Relaxed structures: SnSi3C2Ge2

Hydrostatic pressure was applied to SnSi3C2Ge2. The atoms and the lattice relaxed at each pressure.

SnSi3C2Ge2 (Cm), unstable to distortion according to a learned potential, relaxed in r2SCAN (VASP):
{"group": "Cm", "cell": {"a": 11.298, "b": 3.173, "c": 7.245, "beta": 98.29}, "sites": [["C", "2a", 0.253, 0, 0.8038], ["C", "2a", 0.4911, 0.5, 0.9674], ["Ge", "2a", 0.0273, 0.5, 0.4997], ["Ge", "2a", 0.2454, 0.5, 0.1944], ["Si", "2a", 0.0353, 0.5, 0.1132], ["Si", "2a", 0.0828, 0, 0.7602], ["Si", "2a", 0.3224, 0.5, 0.9094], ["Sn", "2a", 0.2927, 0, 0.5018]]}

SnSi3C2Ge2 (Cm), unstable to distortion according to a learned potential, relaxed in WC (SIESTA):
{"group": "Cm", "cell": {"a": 11.327, "b": 3.174, "c": 7.31, "beta": 98.08}, "sites": [["C", "2a", 0.2523, 0, 0.8031], ["C", "2a", 0.4908, 0.5, 0.9678], ["Ge", "2a", 0.0294, 0.5, 0.4952], ["Ge", "2a", 0.2462, 0.5, 0.1953], ["Si", "2a", 0.0339, 0.5, 0.1145], ["Si", "2a", 0.0817, 0, 0.7613], ["Si", "2a", 0.3222, 0.5, 0.9084], ["Sn", "2a", 0.2934, 0, 0.5044]]}

SnSi3C2Ge2 (Cm), at 1.5 GPa, relaxed in r2SCAN (VASP):
{"group": "Cm", "cell": {"a": 11.25, "b": 3.159, "c": 7.2, "beta": 98.26}, "sites": [["C", "2a", 0.2531, 0, 0.803], ["C", "2a", 0.4913, 0.5, 0.9683], ["Ge", "2a", 0.0272, 0.5, 0.4982], ["Ge", "2a", 0.2454, 0.5, 0.1944], ["Si", "2a", 0.035, 0.5, 0.1155], ["Si", "2a", 0.0826, 0, 0.7599], ["Si", "2a", 0.3226, 0.5, 0.9093], ["Sn", "2a", 0.2927, 0, 0.5015]]}

SnSi3C2Ge2 (Cm), at 1.5 GPa, relaxed in PBEsol (GPAW):
{"group": "Cm", "cell": {"a": 11.193, "b": 3.137, "c": 7.23, "beta": 98.14}, "sites": [["C", "2a", 0.2525, 0, 0.8014], ["C", "2a", 0.4914, 0.5, 0.9689], ["Ge", "2a", 0.0287, 0.5, 0.493], ["Ge", "2a", 0.247, 0.5, 0.1958], ["Si", "2a", 0.0339, 0.5, 0.1174], ["Si", "2a", 0.0814, 0, 0.7611], ["Si", "2a", 0.3225, 0.5, 0.908], ["Sn", "2a", 0.2927, 0, 0.5042]]}

SnSi3C2Ge2 (Cm), at 1.5 GPa, relaxed in WC (SIESTA):
{"group": "Cm", "cell": {"a": 11.272, "b": 3.159, "c": 7.264, "beta": 98.04}, "sites": [["C", "2a", 0.2524, 0, 0.8022], ["C", "2a", 0.491, 0.5, 0.9685], ["Ge", "2a", 0.0298, 0.5, 0.494], ["Ge", "2a", 0.2459, 0.5, 0.1954], ["Si", "2a", 0.0333, 0.5, 0.1166], ["Si", "2a", 0.0814, 0, 0.7607], ["Si", "2a", 0.3223, 0.5, 0.9084], ["Sn", "2a", 0.2939, 0, 0.5042]]}

SnSi3C2Ge2 (Cm), at 3 GPa, relaxed in r2SCAN (VASP):
{"group": "Cm", "cell": {"a": 11.203, "b": 3.146, "c": 7.162, "beta": 98.23}, "sites": [["C", "2a", 0.2532, 0, 0.8024], ["C", "2a", 0.4916, 0.5, 0.9689], ["Ge", "2a", 0.0272, 0.5, 0.4969], ["Ge", "2a", 0.2454, 0.5, 0.1945], ["Si", "2a", 0.0347, 0.5, 0.1173], ["Si", "2a", 0.0824, 0, 0.7595], ["Si", "2a", 0.3228, 0.5, 0.9092], ["Sn", "2a", 0.2928, 0, 0.5013]]}

SnSi3C2Ge2 (Cm), at 3 GPa, relaxed in PBEsol (GPAW):
{"group": "Cm", "cell": {"a": 11.141, "b": 3.123, "c": 7.196, "beta": 98.12}, "sites": [["C", "2a", 0.2526, 0, 0.8007], ["C", "2a", 0.4917, 0.5, 0.9696], ["Ge", "2a", 0.0287, 0.5, 0.492], ["Ge", "2a", 0.2471, 0.5, 0.1959], ["Si", "2a", 0.0335, 0.5, 0.1192], ["Si", "2a", 0.0812, 0, 0.7608], ["Si", "2a", 0.3226, 0.5, 0.9079], ["Sn", "2a", 0.2927, 0, 0.5039]]}

SnSi3C2Ge2 (Cm), at 3 GPa, relaxed in WC (SIESTA):
{"group": "Cm", "cell": {"a": 11.218, "b": 3.146, "c": 7.227, "beta": 98.03}, "sites": [["C", "2a", 0.2524, 0, 0.8014], ["C", "2a", 0.4913, 0.5, 0.9693], ["Ge", "2a", 0.0297, 0.5, 0.4931], ["Ge", "2a", 0.246, 0.5, 0.1953], ["Si", "2a", 0.033, 0.5, 0.1185], ["Si", "2a", 0.0812, 0, 0.7603], ["Si", "2a", 0.3225, 0.5, 0.9083], ["Sn", "2a", 0.2938, 0, 0.5038]]}

SnSi3C2Ge2 (Cm), at 6 GPa, relaxed in r2SCAN (VASP):
{"group": "Cm", "cell": {"a": 11.116, "b": 3.12, "c": 7.102, "beta": 98.21}, "sites": [["C", "2a", 0.2532, 0, 0.8015], ["C", "2a", 0.4919, 0.5, 0.9696], ["Ge", "2a", 0.0272, 0.5, 0.4949], ["Ge", "2a", 0.2456, 0.5, 0.1947], ["Si", "2a", 0.0343, 0.5, 0.1199], ["Si", "2a", 0.082, 0, 0.7588], ["Si", "2a", 0.323, 0.5, 0.9092], ["Sn", "2a", 0.2928, 0, 0.5013]]}

SnSi3C2Ge2 (Cm), at 6 GPa, relaxed in PBEsol (GPAW):
{"group": "Cm", "cell": {"a": 11.042, "b": 3.095, "c": 7.147, "beta": 98.09}, "sites": [["C", "2a", 0.2526, 0, 0.7995], ["C", "2a", 0.4922, 0.5, 0.9706], ["Ge", "2a", 0.0287, 0.5, 0.4903], ["Ge", "2a", 0.2475, 0.5, 0.1958], ["Si", "2a", 0.0331, 0.5, 0.1219], ["Si", "2a", 0.0806, 0, 0.7605], ["Si", "2a", 0.3229, 0.5, 0.9078], ["Sn", "2a", 0.2924, 0, 0.5036]]}

SnSi3C2Ge2 (Cm), at 6 GPa, relaxed in WC (SIESTA):
{"group": "Cm", "cell": {"a": 11.118, "b": 3.119, "c": 7.164, "beta": 98.0}, "sites": [["C", "2a", 0.2524, 0, 0.8003], ["C", "2a", 0.4918, 0.5, 0.9703], ["Ge", "2a", 0.0299, 0.5, 0.4912], ["Ge", "2a", 0.2461, 0.5, 0.1955], ["Si", "2a", 0.0325, 0.5, 0.1213], ["Si", "2a", 0.0806, 0, 0.7595], ["Si", "2a", 0.3227, 0.5, 0.9083], ["Sn", "2a", 0.294, 0, 0.5036]]}
